Relaxed structures: CdZnTe2

Films of CdZnTe2 with (11-20) faces were cut to different thicknesses. Each has the bulk's composition, and bare surfaces. Indices refer to the conventional cell of the ordered crystal (R3m). On the cubic axes of the simpler crystal in which Zn and Cd aren't told apart, (11-20) is of the type {110}. The in-plane lattice was held at the bulk's, and all atoms relaxed.

The (11-20) surface of CdZnTe2 (R3m), 4.5 Å film, relaxed in PBE (Quantum ESPRESSO):
8
Lattice="7.8735 0.0006 0 -2.5956 7.3864 0 0 0 15.2608" pbc="T T F"
Te 1.037 4.696 6.153
Te 6.467 1.112 6.377
Zn -1.084 3.588 7.254
Cd 1.519 7.225 7.302
Cd 2.816 3.532 7.959
Zn -2.382 7.281 8.006
Te 5.169 4.805 8.884
Te 2.335 1.002 9.108

The (11-20) surface of CdZnTe2 (R3m), 9.0 Å film, relaxed in PBE (Quantum ESPRESSO):
16
Lattice="7.8735 0.0006 0 -2.5956 7.3864 0 0 0 19.7823" pbc="T T F"
Te 1.177 4.565 6.108
Te 6.657 0.993 6.444
Cd 1.586 7.177 7.045
Zn -1.016 3.537 7.128
Cd 2.523 3.787 8.48
Zn 7.756 0.095 8.685
Te 5.233 4.74 8.822
Te 2.43 0.961 8.89
Te 1.132 4.654 10.892
Te 6.531 1.047 10.96
Zn 6.458 3.788 11.097
Cd 3.821 0.094 11.303
Cd 2.884 3.484 12.738
Zn -2.314 7.23 12.654
Te 5.359 4.686 13.338
Te 2.475 0.871 13.674
